Computed properties of Cr3W3Os2S8 (P1)

This crystal was modelled from Mo3FeS4 (P-1) by replacing Mo by W, then replacing Fe by Os, then replacing 50% of the W by Cr in an ordered pattern.

How was it computed?
We optimised the atoms and lattice with plane-wave r2SCAN in our DFT code. For comparison we relaxed it with PBEsol (our DFT code).

Computing times, on virtual CPUs of a shared AMD EPYC server
Method | k-points | One run
r2SCAN (our DFT code) | 5×5×5 | 3.6 min on 1 CPU
PBEsol (our DFT code) | 5×5×5 | 2.4 min on 1 CPU
r2SCAN+rVV10 (VASP) | 5×5×5 | not given
TASK (VASP) | 5×5×5 | not given
HSE06 (our DFT code) | 5×5×5 | 2.1 min on 8 CPUs
HISS (our DFT code) | 5×5×5 | 2.8 min on 8 CPUs
One run is the wall time to compute the 16-atom cell from scratch, at fixed geometry with those k-points, plus any analysis of its bands, orbitals and charges, which differs between methods.

The properties listed below are for a state with no moment on Cr. The formation energy's elemental references include the S8 molecule. The density of states is a broadened average over interpolated bands, and can be 20% or more from the value at the Fermi level itself.

What does the calculation predict?
Formation energy (eV/atom): r2SCAN gives −0.299, PBEsol gives −0.384
Volume per atom (Å³): r2SCAN gives 14.99, PBEsol gives 14.50
Bulk modulus (GPa): r2SCAN gives 146, PBEsol gives 182
Density of states within 0.4 eV of E_F (states/eV per atom): r2SCAN gives 0.42, PBEsol gives 0.45

It has no band gap in r2SCAN, and the states at the Fermi level are mainly Cr d and Os d. The hybrid HSE06 in our DFT code disagrees on the formation energy, giving −0.145 eV/atom.

What is known of its stability?
At 0 K, PBEsol finds no imaginary vibration at the zone centre. Its r2SCAN energy of mixing from W3OsS4 and Cr3OsS4 in the P-1 structure is +6 meV/atom.

Where are the atoms?
The crystal is triclinic (P1). Its primitive cell in POSCAR format:
Cr3W3Os2S8
1.0
6.2591 -0.1085 -0.0322
-0.7566 6.2853 -0.1547
-0.1643 -0.9852 6.1337
S Os Cr W
8 2 3 3
Direct
0.1409 0.7047 0.8952
0.8665 0.3044 0.1177
0.1865 0.1498 0.7358
0.8016 0.848 0.2612
0.2591 0.6571 0.374
0.7479 0.3492 0.6155
0.3609 0.1364 0.2362
0.6449 0.8531 0.7671
0.0332 0.178 0.4066
0.9654 0.8086 0.5864
0.2188 0.4055 0.0571
0.7799 0.6011 0.9436
0.4571 0.7882 0.1057
0.4041 0.5243 0.7162
0.5912 0.4806 0.2852
0.5419 0.2109 0.8964